Relaxed structures: W2Se3Te

Superlattices of W2Se3Te and Mo2Se3Te were built with (0001) interfaces. Each has n planes of W and then n of Mo, and n was varied. Each stands free: its atoms and lattice relaxed, so the two kinds of layer share one in-plane lattice. The two pure crystals are given unstrained, in the same structure.

MoWSe3Te (P3m1), 1 + 1 superlattice, relaxed in PBE+D3(BJ) (VASP):
{"group": "P3m1", "cell": {"a": 3.331, "c": 13.013}, "sites": [["Mo", "1c", "2/3", "1/3", 0.7392], ["Se", "1b", "1/3", "2/3", 0.6132], ["Se", "1c", "2/3", "1/3", 0.126], ["Se", "1c", "2/3", "1/3", 0.3824], ["Te", "1b", "1/3", "2/3", 0.8852], ["W", "1b", "1/3", "2/3", 0.2541]]}

MoWSe3Te (P3m1), 2 + 2 superlattice, relaxed in PBE+D3(BJ) (VASP):
{"group": "P3m1", "cell": {"a": 3.332, "c": 25.991}, "sites": [["Mo", "1b", "1/3", "2/3", 0.6267], ["Mo", "1c", "2/3", "1/3", 0.37], ["Se", "1b", "1/3", "2/3", 0.3069], ["Se", "1b", "1/3", "2/3", 0.8058], ["Se", "1c", "2/3", "1/3", 0.0631], ["Se", "1c", "2/3", "1/3", 0.1914], ["Se", "1c", "2/3", "1/3", 0.563], ["Se", "1c", "2/3", "1/3", 0.6905], ["Te", "1b", "1/3", "2/3", 0.4431], ["Te", "1b", "1/3", "2/3", 0.9429], ["W", "1b", "1/3", "2/3", 0.1272], ["W", "1c", "2/3", "1/3", 0.8694]]}
